Relaxed structures: Se

Biaxial strain was applied to pure Se in the (10-10) plane. Positive strain is tensile. The atoms and the rest of the lattice relaxed, so that the only stress is the imposed one.

Se (P3121), relaxed in r2SCAN+D4 (VASP):
{"group": "P3_121", "cell": {"a": 4.347, "c": 5.015}, "sites": [["Se", "3a", 0, 0.2254, "2/3"]]}

Se (P3121), -1% biaxial strain in the (10-10) plane, relaxed in r2SCAN+D3(BJ) (VASP):
{"group": "C2", "cell": {"a": 7.608, "b": 4.273, "c": 4.971, "beta": 90.6}, "sites": [["Se", "2a", 0, 0.2292, 0], ["Se", "4c", 0.113, 0.8854, 0.6672]]}

Se (P3121), -1% biaxial strain in the (10-10) plane, relaxed in rev-vdW-DF2 (VASP):
{"group": "C2", "cell": {"a": 7.226, "b": 4.073, "c": 5.112, "beta": 90.5}, "sites": [["Se", "2a", 0, 0.2493, 0], ["Se", "4c", 0.1229, 0.8753, 0.6669]]}

Se (P3121), -1% biaxial strain in the (10-10) plane, relaxed in PBEsol+D3(BJ) (GPAW):
{"group": "C2", "cell": {"a": 6.784, "b": 3.831, "c": 5.091, "beta": 90.47}, "sites": [["Se", "2a", 0, 0.2662, 0], ["Se", "4c", 0.1316, 0.8669, 0.6667]]}

Se (P3121), -1% biaxial strain in the (10-10) plane, relaxed in r2SCAN+D4 (VASP):
{"group": "C2", "cell": {"a": 7.665, "b": 4.304, "c": 4.965, "beta": 90.61}, "sites": [["Se", "2a", 0, 0.2276, 0], ["Se", "4c", 0.1121, 0.8862, 0.6672]]}

Se (P3121), -2% biaxial strain in the (10-10) plane, relaxed in r2SCAN+D3(BJ) (VASP):
{"group": "C2", "cell": {"a": 7.748, "b": 4.23, "c": 4.921, "beta": 91.26}, "sites": [["Se", "2a", 0, 0.2316, 0], ["Se", "4c", 0.1124, 0.8842, 0.6678]]}

Se (P3121), -2% biaxial strain in the (10-10) plane, relaxed in rev-vdW-DF2 (VASP):
{"group": "C2", "cell": {"a": 7.336, "b": 4.032, "c": 5.06, "beta": 91.05}, "sites": [["Se", "2a", 0, 0.2523, 0], ["Se", "4c", 0.1225, 0.8739, 0.6671]]}

Se (P3121), -2% biaxial strain in the (10-10) plane, relaxed in PBEsol+D3(BJ) (GPAW):
{"group": "C2", "cell": {"a": 6.876, "b": 3.792, "c": 5.04, "beta": 91.03}, "sites": [["Se", "2a", 0, 0.2692, 0], ["Se", "4c", 0.1314, 0.8654, 0.6668]]}

Se (P3121), -2% biaxial strain in the (10-10) plane, relaxed in r2SCAN+D4 (VASP):
{"group": "C2", "cell": {"a": 7.809, "b": 4.261, "c": 4.915, "beta": 91.27}, "sites": [["Se", "2a", 0, 0.2299, 0], ["Se", "4c", 0.1115, 0.8851, 0.6679]]}

Se (P3121), -3% biaxial strain in the (10-10) plane, relaxed in r2SCAN+D3(BJ) (VASP):
{"group": "C2", "cell": {"a": 7.897, "b": 4.187, "c": 4.872, "beta": 92.01}, "sites": [["Se", "2a", 0, 0.2339, 0], ["Se", "4c", 0.1118, 0.8831, 0.6687]]}

Se (P3121), -3% biaxial strain in the (10-10) plane, relaxed in rev-vdW-DF2 (VASP):
{"group": "C2", "cell": {"a": 7.462, "b": 3.991, "c": 5.009, "beta": 91.71}, "sites": [["Se", "2a", 0, 0.2551, 0], ["Se", "4c", 0.122, 0.8724, 0.6675]]}

Se (P3121), -3% biaxial strain in the (10-10) plane, relaxed in PBEsol+D3(BJ) (GPAW):
{"group": "C2", "cell": {"a": 6.983, "b": 3.753, "c": 4.989, "beta": 91.67}, "sites": [["Se", "2a", 0, 0.2721, 0], ["Se", "4c", 0.1311, 0.864, 0.667]]}

Se (P3121), -3% biaxial strain in the (10-10) plane, relaxed in r2SCAN+D4 (VASP):
{"group": "C2", "cell": {"a": 7.96, "b": 4.217, "c": 4.866, "beta": 92.03}, "sites": [["Se", "2a", 0, 0.2321, 0], ["Se", "4c", 0.1109, 0.884, 0.6689]]}

Se (P3121), -3% biaxial strain in the (10-10) plane, other dimensions held, relaxed in r2SCAN+D3(BJ) (VASP):
{"group": "C2", "cell": {"a": 7.476, "b": 4.187, "c": 4.871, "beta": 90.0}, "sites": [["Se", "2a", 0, 0.2389, 0], ["Se", "4c", 0.1166, 0.8805, 0.6657]]}

Se (P3121), -3% biaxial strain in the (10-10) plane, other dimensions held, relaxed in rev-vdW-DF2 (VASP):
{"group": "C2", "cell": {"a": 7.126, "b": 3.991, "c": 5.009, "beta": 90.0}, "sites": [["Se", "2a", 0, 0.2605, 0], ["Se", "4c", 0.1267, 0.8697, 0.6656]]}

Se (P3121), -3% biaxial strain in the (10-10) plane, other dimensions held, relaxed in PBEsol+D3(BJ) (GPAW):
{"group": "C2", "cell": {"a": 6.702, "b": 3.753, "c": 4.988, "beta": 90.0}, "sites": [["Se", "2a", 0, 0.2776, 0], ["Se", "4c", 0.1352, 0.8612, 0.6657]]}

Se (P3121), -3% biaxial strain in the (10-10) plane, other dimensions held, relaxed in r2SCAN+D4 (VASP):
{"group": "C2", "cell": {"a": 7.531, "b": 4.217, "c": 4.865, "beta": 90.0}, "sites": [["Se", "2a", 0, 0.2371, 0], ["Se", "4c", 0.1157, 0.8815, 0.6657]]}
